Relaxed structures: HfTi2Al4

In HfTi2Al4, every Hf atom was replaced by Sc or Ta. Each began in the structure of HfTi2Al4, and the atoms and the lattice relaxed within its symmetry.

HfTi2Al4 (I4/mmm), relaxed in MS0 (VASP):
{"group": "I4/mmm", "cell": {"a": 6.638, "c": 5.405}, "sites": [["Al", "8h", 0.1962, 0.1962, 0.5], ["Hf", "2a", 0, 0, 0], ["Ti", "4d", 0, 0.5, 0.25]]}

TaTi2Al4 (I4/mmm), relaxed in PBEsol (our DFT code):
{"group": "I4/mmm", "cell": {"a": 6.535, "c": 5.241}, "sites": [["Al", "8h", 0.1973, 0.1973, 0.5], ["Ta", "2a", 0, 0, 0], ["Ti", "4d", 0, 0.5, 0.25]]}

TaTi2Al4 (I4/mmm), relaxed in MS0 (VASP):
{"group": "I4/mmm", "cell": {"a": 6.529, "c": 5.345}, "sites": [["Al", "8h", 0.1974, 0.1974, 0.5], ["Ta", "2a", 0, 0, 0], ["Ti", "4d", 0, 0.5, 0.25]]}

TaTi2Al4 (I4/mmm), relaxed in r2SCAN+SOC (our DFT code):
{"group": "I4/mmm", "cell": {"a": 6.552, "c": 5.274}, "sites": [["Al", "8h", 0.1966, 0.1966, 0.5], ["Ta", "2a", 0, 0, 0], ["Ti", "4d", 0, 0.5, 0.25]]}
